Relaxed structures: HgS

In HgS, every Hg atom was replaced by Zn or Cd. Each began in the structure of HgS, and the atoms and the lattice relaxed within its symmetry.

HgS (P3121), unstable to distortion according to a learned potential, relaxed in PBE (VASP):
{"group": "P3_121", "cell": {"a": 3.965, "c": 9.767}, "sites": [["Hg", "3a", 0, 0.3633, "2/3"], ["S", "3b", 0, 0.2534, "1/6"]]}

HgS (P3121), unstable to distortion according to a learned potential, relaxed in BLYP (SIESTA):
{"group": "P3_121", "cell": {"a": 4.004, "c": 9.828}, "sites": [["Hg", "3a", 0, 0.3468, "2/3"], ["S", "3b", 0, 0.2896, "1/6"]]}

ZnS (P3121), unstable to distortion according to a learned potential, relaxed in PBE (VASP):
{"group": "P3_121", "cell": {"a": 3.611, "c": 8.849}, "sites": [["S", "3b", 0, 0.3132, "1/6"], ["Zn", "3a", 0, 0.3342, "2/3"]]}

ZnS (P3121), unstable to distortion according to a learned potential, relaxed in BLYP (SIESTA):
{"group": "P3_121", "cell": {"a": 3.687, "c": 9.03}, "sites": [["S", "3b", 0, 0.2964, "1/6"], ["Zn", "3a", 0, 0.3346, "2/3"]]}

CdS (Fm-3m), relaxed in BLYP (SIESTA):
{"group": "Fm-3m", "cell": {"a": 5.599}, "sites": [["Cd", "4a", 0, 0, 0], ["S", "4b", 0, 0, 0.5]]}

CdS (P3121), held on the lattice of HgS, relaxed in PBE (VASP):
{"group": "P3_121", "cell": {"a": 3.965, "c": 9.767}, "sites": [["Cd", "3a", 0, 0.3343, "2/3"], ["S", "3b", 0, 0.3183, "1/6"]]}

CdS (P3121), held on the lattice of HgS, relaxed in BLYP (SIESTA):
{"group": "P3_121", "cell": {"a": 4.004, "c": 9.826}, "sites": [["Cd", "3a", 0, 0.3347, "2/3"], ["S", "3b", 0, 0.314, "1/6"]]}
